Computed properties of Cs2KCoH6 (Fm-3m)

Cs2KCoH6 was modelled from Cs2KIrH6 (Fm-3m) by replacing Ir by Co.

Method
Structure relaxed by r2SCAN in our DFT code. Relaxed separately: the hybrid HSE06 (our DFT code) and PBEsol (VASP).

Computing times, on virtual CPUs of a shared AMD EPYC server
Method | k-points | One run
r2SCAN (our DFT code) | 6×6×6 | 22 s on 1 CPU
r2SCAN (VASP) | 6×6×6 | not given
PBEsol (VASP) | 6×6×6 | not given
r2SCAN+rVV10 (our DFT code) | 6×6×6 | 16 s on 1 CPU
r2SCAN+SOC (VASP) | 6×6×6 | not given
HSE06 (our DFT code) | 6×6×6 | 30 s on 4 CPUs
RPA@r2SCAN (VASP) | n/a | not given
PBEsol+DMFT (w2dynamics) | 8×8×8 | not given
One run is the wall time to compute the 10-atom cell from scratch, at fixed geometry with those k-points, plus any analysis of its bands, orbitals and charges, which differs between methods. The RPA's time for a cell covers about twenty starts of its program, on the primitive cell and several k-meshes, which count as one run. DMFT's k-points and times are for primitive cells, which can have fewer atoms, and one run covers its bands and all the iterations of its loop.

The properties listed below are for a state with no moment on Co.

Structure
The crystal is cubic (Fm-3m). Its primitive cell in fractional coordinates:
a, b, c = 6.122, 6.122, 6.122 Å; α, β, γ = 60°, 60°, 60°
H 0.6819 0.3181 0.3181
H 0.3181 0.6819 0.6819
H 0.3181 0.6819 0.3181
H 0.6819 0.3181 0.6819
H 0.3181 0.3181 0.6819
H 0.6819 0.6819 0.3181
K 0 0 0
Cs 0.25 0.25 0.25
Cs 0.75 0.75 0.75
Co 0.5 0.5 0.5

K has 6 H at 2.75 Å; Co has 6 H at 1.57 Å.

Properties
Property | r2SCAN | HSE06 | PBEsol
Band gap (eV) | 2.22 | 4.14 | 1.58
Formation energy (eV/atom) | −0.278 | −0.244 | −0.248
Volume per atom (Å³) | 16.22 | 16.39 | 15.64
Bulk modulus (GPa) | n/a | 23 | 25
Harmonic-mean electron mass (m_e) | 1.088 | 1.063 | 1.082
Shear modulus (GPa) | n/a | 13 | 14

In r2SCAN the gap is indirect; the valence edge is mainly Co d. Dynamical mean-field theory (PBEsol+DMFT in w2dynamics; U = 7.3 eV and J = 0.88 eV on Co d) describes the paramagnet at 600 K. Such results depend on U and J, and a gap is typically 0.6 eV off. The paramagnet is an insulator, whose states are 97% Co d just below the gap and 30% just above. It has a gap of about 1.8 eV and no large unscreened d moment.

Stability
At 0 K, r2SCAN finds no imaginary vibration at the zone centre. The RPA's numerical error is about 5 meV per atom in a crystal with a clear gap and 15 in one without, or at times three times that, so it doesn't resolve smaller differences. Its formation energies count from magnetic elements whose own energies can be 0.1 to 0.2 eV per atom off. In RPA@r2SCAN (VASP), at the r2SCAN geometry, this crystal's formation energy from the elements is −0.223 eV/atom.